Relaxed structures: Ru5Ir2Ni3

The amount of Mo in Ru5Ir2Ni3 was varied, by putting it in place of one Ru atom (site 5 of 5) in cells of 30 and 10 atoms. In each cell the atoms and the lattice relaxed.

Ru5Ir2Ni3 (P3m1), spin-polarized, relaxed in HSE06 (doubtful):
{"group": "P3m1", "cell": {"a": 2.677, "c": 21.012}, "sites": [["Ir", "1a", 0, 0, 0.3546], ["Ir", "1a", 0, 0, 0.9475], ["Ni", "1a", 0, 0, 0.5518], ["Ni", "1c", "2/3", "1/3", 0.4547], ["Ni", "1c", "2/3", "1/3", 0.6468], ["Ru", "1a", 0, 0, 0.1518], ["Ru", "1a", 0, 0, 0.7465], ["Ru", "1c", "2/3", "1/3", 0.0522], ["Ru", "1c", "2/3", "1/3", 0.2505], ["Ru", "1c", "2/3", "1/3", 0.8436]]}

Mo substituting for Ru (site 5 of 5) in Ru5Ir2Ni3 (P3m1), 6.67% Mo, spin-polarized, relaxed in PBEsol:
{"group": "P31m", "cell": {"a": 4.638, "c": 20.684}, "sites": [["Ir", "3c", 0, 0.665, 0.0542], ["Ir", "3c", 0, 0.6663, 0.6393], ["Mo", "1a", 0, 0, 0.1604], ["Ni", "1a", 0, 0, 0.3578], ["Ni", "1a", 0, 0, 0.5405], ["Ni", "2b", "1/3", "2/3", 0.3591], ["Ni", "2b", "1/3", "2/3", 0.5401], ["Ni", "3c", 0, 0.6694, 0.4497], ["Ru", "1a", 0, 0, 0.7434], ["Ru", "1a", 0, 0, 0.9479], ["Ru", "2b", "1/3", "2/3", 0.1603], ["Ru", "2b", "1/3", "2/3", 0.7436], ["Ru", "2b", "1/3", "2/3", 0.9472], ["Ru", "3c", 0, 0.6643, 0.2611], ["Ru", "3c", 0, 0.6669, 0.8455]]}

Mo substituting for Ru (site 5 of 5) in Ru5Ir2Ni3 (P3m1), 20% Mo, spin-polarized, relaxed in PBEsol:
10
Lattice="2.6855 0 0 -1.3427 2.3257 0 0 0 20.776" pbc="T T T"
Ru 1.343 0.775 1.13
Ru 0 0 3.235
Ru 1.343 0.775 5.343
Ir 0 0 7.492
Ni 1.343 0.775 9.535
Ni 0 0 11.406
Ni 1.343 0.775 13.278
Ru 0 0 15.308
Mo 1.343 0.775 17.456
Ir 0 0 19.697

Mo substituting for Ru (site 5 of 5) in Ru5Ir2Ni3 (P3m1), 20% Mo, spin-polarized, relaxed in HSE06 (doubtful):
10
Lattice="2.6944 0 0 -1.3472 2.3334 0 0 0 21.1114" pbc="T T T"
Ru 1.347 0.778 1.166
Ru 0 0 3.236
Ru 1.347 0.778 5.305
Ir 0 0 7.493
Ni 1.347 0.778 9.581
Ni 0 0 11.608
Ni 1.347 0.778 13.589
Ru 0 0 15.726
Mo 1.347 0.778 17.812
Ir 0 0 20.04

Mo substituting for Ru (site 5 of 5) in Ru5Ir2Ni3 (P3m1), 20% Mo, spin-polarized, relaxed in HSE12 (doubtful):
10
Lattice="2.6936 0 0 -1.3468 2.3327 0 0 0 21.1787" pbc="T T T"
Ru 1.347 0.778 1.174
Ru 0 0 3.237
Ru 1.347 0.778 5.296
Ir 0 0 7.472
Ni 1.347 0.778 9.576
Ni 0 0 11.636
Ni 1.347 0.778 13.662
Ru 0 0 15.822
Mo 1.347 0.778 17.897
Ir 0 0 20.122
